Crystal record: Mg5HgSe3Te3 (P3m1)

This crystal was derived from Cd5HgSe3Te3 (P3m1; itself made from CdTe by substitution) by replacing Cd by Mg.

Method
The geometry is from PBEsol (VASP, 500 eV cutoff) under symmetry constraints. Single-point runs followed with the hybrid HSE06 (VASP) and r2SCAN (VASP). Values from the machine-learned potential SevenNet-l3i5 follow a separate relaxation.

Computing times, on virtual CPUs of a shared Intel Xeon server
Method | k-points | One run
PBEsol (VASP) | 9×9×2 | 2.3 min on 2 CPUs
r2SCAN (VASP) | 9×9×2 | 7.8 min on 4 CPUs
HSE06 (VASP) | 8×8×2 | 11 min on 16 CPUs
SevenNet-l3i5 | n/a | under 1 s on 1 CPU
One run is the wall time to compute the 12-atom cell from scratch, at fixed geometry with those k-points, plus any analysis of its bands, orbitals and charges, which differs between methods. HSE06 (VASP) takes its exact exchange from every second k-point along each axis.

Spin-orbit coupling is left out of the properties listed below, though the crystal holds Hg and Te.

Structure
The crystal is trigonal (P3m1). Its primitive cell in extended XYZ format, in Å:
12
Lattice="4.4064 0 0 -2.2032 3.816 0 0 0 21.4318" pbc="T T T"
Se 0 2.544 2.82
Se 0 2.544 9.901
Se 2.203 1.272 13.171
Mg 0 2.544 0.254
Mg 2.203 1.272 3.504
Mg 0 2.544 7.335
Mg 2.203 1.272 10.585
Mg 2.203 1.272 17.854
Te 2.203 1.272 6.295
Te 0 2.544 16.841
Te 2.203 1.272 20.645
Hg 0 2.544 14.027

Hg has 3 Se at 2.68 and 1 Te at 2.81 Å.

Stability
At 0 K, SevenNet-l3i5 finds no imaginary vibration in a supercell of 48 atoms.

Properties
Property | Method and value
Band gap (eV) | PBEsol gives 0.65, HSE06 gives 1.55, r2SCAN gives 1.07
Formation energy (eV/atom) | PBEsol gives −0.842, SevenNet-l3i5 gives −0.883
Volume per atom (Å³) | PBEsol gives 30.03, SevenNet-l3i5 gives 31.21
Bulk modulus (GPa) | SevenNet-l3i5 gives 36

In PBEsol the gap is direct; the valence edge is mainly Te p and Se p; the conduction edge is mainly Hg s and Se s.